Relaxed structures: NbRu5NiAl5

One point defect at a time was put into NbRu5NiAl5: Al vacancy (site 1 of 3); Ru vacancy (next to 6 Al, 2 Nb and 6 Ru); N interstitial. The perfect cell has 24 atoms. Its lattice was held, and the atoms relaxed.

A neutral Al vacancy (site 1 of 3) in NbRu5NiAl5 (I-4m2), 24-atom cell, relaxed in r2SCAN:
{"group": "C222", "cell": {"a": 6.004, "b": 17.95, "c": 6.004}, "sites": [["Al", "2c", 0, 0.5, 0.5], ["Al", "4g", 0, 0.1672, 0], ["Al", "4g", 0, 0.3308, 0], ["Al", "4h", 0, 0.1688, 0.5], ["Al", "4h", 0, 0.3351, 0.5], ["Nb", "2b", 0, 0.5, 0], ["Nb", "2d", 0, 0, 0.5], ["Ni", "4k", 0.25, 0.25, 0.7487], ["Ru", "4k", 0.25, 0.25, 0.2519], ["Ru", "8l", 0.2481, 0.0877, 0.7523], ["Ru", "8l", 0.2483, 0.0862, 0.2479]]}

A neutral Al vacancy (site 1 of 3) in NbRu5NiAl5 (I-4m2), 24-atom cell, relaxed in PBEsol:
{"group": "C222", "cell": {"a": 5.986, "b": 17.906, "c": 5.986}, "sites": [["Al", "2c", 0, 0.5, 0.5], ["Al", "4g", 0, 0.1673, 0], ["Al", "4g", 0, 0.3309, 0], ["Al", "4h", 0, 0.1687, 0.5], ["Al", "4h", 0, 0.335, 0.5], ["Nb", "2b", 0, 0.5, 0], ["Nb", "2d", 0, 0, 0.5], ["Ni", "4k", 0.25, 0.25, 0.7486], ["Ru", "4k", 0.25, 0.25, 0.2521], ["Ru", "8l", 0.2476, 0.087, 0.7529], ["Ru", "8l", 0.2479, 0.086, 0.2476]]}

A neutral Ru vacancy (next to 6 Al, 2 Nb and 6 Ru) in NbRu5NiAl5 (I-4m2), 24-atom cell, relaxed in r2SCAN:
23
Lattice="-4.2457 -4.2457 0 4.2457 -4.2457 0 -2.1229 2.1229 8.9751" pbc="T T T"
Nb -2.073 -6.372 0.015
Nb 2.073 -6.365 0.015
Ru 0 -2.123 1.546
Ru -2.123 -4.246 1.563
Ru 2.123 -4.246 1.582
Al -0.003 -4.23 2.994
Al -2.098 -2.126 3.046
Al 2.098 -2.119 3.046
Al 0.003 -0.016 2.994
Ru 0 -6.369 4.432
Ni -2.123 -4.246 4.447
Ni 2.123 -4.246 4.473
Ru 0 -2.123 4.511
Al 0.002 -4.245 5.939
Al -0.002 0 5.939
Al -2.122 -2.113 5.973
Al 2.122 -2.133 5.973
Ru -2.123 -4.246 7.403
Ru -4.246 -2.123 7.422
Ru -2.123 0 7.442
Ru 0 -2.123 7.451
Al -2.124 -2.106 8.972
Al -2.122 2.106 8.972

A neutral Ru vacancy (next to 6 Al, 2 Nb and 6 Ru) in NbRu5NiAl5 (I-4m2), 24-atom cell, relaxed in PBEsol:
23
Lattice="-4.2328 -4.2328 0 4.2328 -4.2328 0 -2.1164 2.1164 8.9529" pbc="T T T"
Nb -2.072 -6.351 0.015
Nb 2.072 -6.347 0.015
Al 0 -4.226 0.006
Al 0 -0.007 0.006
Ru 0 -2.116 1.545
Ru -2.116 -4.233 1.556
Ru 2.116 -4.233 1.572
Al -4.23 -4.234 2.985
Al -0.003 -4.232 2.985
Al -2.109 -2.119 3.03
Al 2.109 -2.113 3.03
Ru 0 -6.349 4.438
Ni -2.116 -4.233 4.434
Ni 2.116 -4.233 4.459
Ru 0 -2.116 4.491
Al 0.001 -4.228 5.924
Al -0.001 -0.005 5.924
Al -2.112 -2.105 5.954
Al 2.112 -2.128 5.954
Ru -2.116 -4.233 7.388
Ru -4.233 -2.116 7.408
Ru 0 -2.116 7.433
Ru -2.116 0 7.43

A neutral N interstitial in NbRu5NiAl5 (I-4m2), 24-atom cell, relaxed in r2SCAN:
25
Lattice="-4.2457 -4.2457 0 4.2457 -4.2457 0 -2.1229 2.1229 8.9751" pbc="T T T"
Ru 0 -6.363 1.477
Ru -2.123 -4.246 1.506
Ru 2.123 -4.246 1.506
Ru 0 -2.129 1.477
N 0 0 1.482
Al 0 -4.246 2.952
Al -2.123 -2.123 3.025
Al 2.123 -2.123 3.027
Al 0 0 3.281
Ru 0.003 -6.344 4.443
Ni -2.104 -4.244 4.449
Ni 2.104 -4.248 4.449
Ru -0.003 -2.147 4.443
Al 0 -4.246 5.879
Al -2.123 -2.123 5.892
Al 2.123 -2.123 5.879
Al 0 0 5.91
Ru -2.121 -4.234 7.323
Ru -2.125 -0.012 7.323
Ru -4.231 -2.12 7.355
Ru -0.014 -2.126 7.355
Al 2.123 -2.123 8.625
Nb 0 -4.246 8.849
Al -2.123 -2.123 8.897
Nb 0 0 8.851

A neutral N interstitial in NbRu5NiAl5 (I-4m2), 24-atom cell, relaxed in PBEsol:
25
Lattice="-4.2328 -4.2328 0 4.2328 -4.2328 0 -2.1164 2.1164 8.9529" pbc="T T T"
Ru 0 -6.348 1.474
Ru -2.121 -4.233 1.498
Ru 2.121 -4.233 1.498
Ru 0 -2.118 1.474
N 0 0 1.482
Al 0 -4.233 2.944
Al -2.116 -2.116 3.015
Al 2.116 -2.116 3.017
Al 0 0 3.284
Ru 0.002 -6.321 4.433
Ni -2.094 -4.231 4.439
Ni 2.094 -4.235 4.439
Ru -0.002 -2.144 4.433
Al 0 -4.233 5.867
Al -2.116 -2.116 5.871
Al 2.116 -2.116 5.86
Al 0 0 5.898
Ru -2.114 -4.219 7.306
Ru -4.216 -2.113 7.335
Ru -0.017 -2.12 7.335
Ru -2.119 -0.014 7.306
Al 2.116 -2.116 8.6
Nb 0 -4.233 8.827
Nb 0 0 8.829
Al -2.116 -2.116 8.877
